Computed properties of YNiAg (Cmcm)

This crystal was derived from YPtAg (Cmcm) by replacing Pt by Ni.

How was it computed?
r2SCAN: meta-GGA DFT, gave the structure
HSE06: hybrid DFT, relaxed for itself

Computing times, on virtual CPUs of a shared Intel Xeon server
Method | k-points | One run
r2SCAN | 9×9×7 | 2.4 min on 1 CPU
r2SCAN+rVV10 | 9×9×7 | 95 s on 1 CPU
HSE06 | 7×7×6 | 2.4 min on 4 CPUs
One run is the wall time to compute the 6-atom cell from scratch, at fixed geometry with those k-points, plus any analysis of its bands, orbitals and charges, which differs between methods.

The properties listed below are for a state with no moment on Ni. The plasma energy is the unscreened one, from the bands' slopes on the Fermi surface, which was sampled on a fine grid of its own, and not on the k-mesh. It is not the plasmon's energy, which is shifted by transitions between bands. Among metals that have been measured, Drude fits to optical data mostly come within 10% of such values for simple and noble metals. They are up to about 40% lower for transition metals and their compounds, and lower still for strongly correlated ones. The mean over directions is a root mean square. The resistivity is only the part that phonons cause in a perfect, ordered crystal, by the Boltzmann equation with harmonic phonons and no thermal expansion. In tests, half of 74 compounds measured 1.1 to 2 times r2SCAN's value, or 1.2 to 2.1 times PBEsol's, in part from their defects. A quarter measured more, carbides often several times as much, and a few about a third less than was computed. The mean over directions is the inverse of the mean conductivity, and is near a polycrystal's value. HSE06 tends to make a metal's bands too wide and its moments too large, so a GGA is often nearer to measurement.

Where are the atoms?
The crystal is orthorhombic (Cmcm). Its primitive cell in extended XYZ format, in Å:
6
Lattice="2.0839 -4.7728 0 2.0839 4.7728 0 0 0 5.659" pbc="T T T"
Y 2.084 -1.917 1.415
Y 2.084 1.917 4.244
Ag 0 0 0
Ag 0 0 2.829
Ni 2.084 0.947 1.415
Ni 2.084 -0.947 4.244

What is known of its stability?
At 0 K, r2SCAN finds no imaginary vibration in a supercell of 108 atoms.

What does the calculation predict?
Property | Method and value
Formation energy (eV/atom) | r2SCAN gives −0.282, HSE06 gives −0.303
Volume per atom (Å³) | r2SCAN gives 18.76, HSE06 gives 19.00
Resistivity from phonons at 300 K (mean over directions), in μΩ cm | r2SCAN gives 23.6
Drude plasma energy (mean over directions), in eV | r2SCAN gives 3.77

It has no band gap in r2SCAN. It has none in HSE06 either.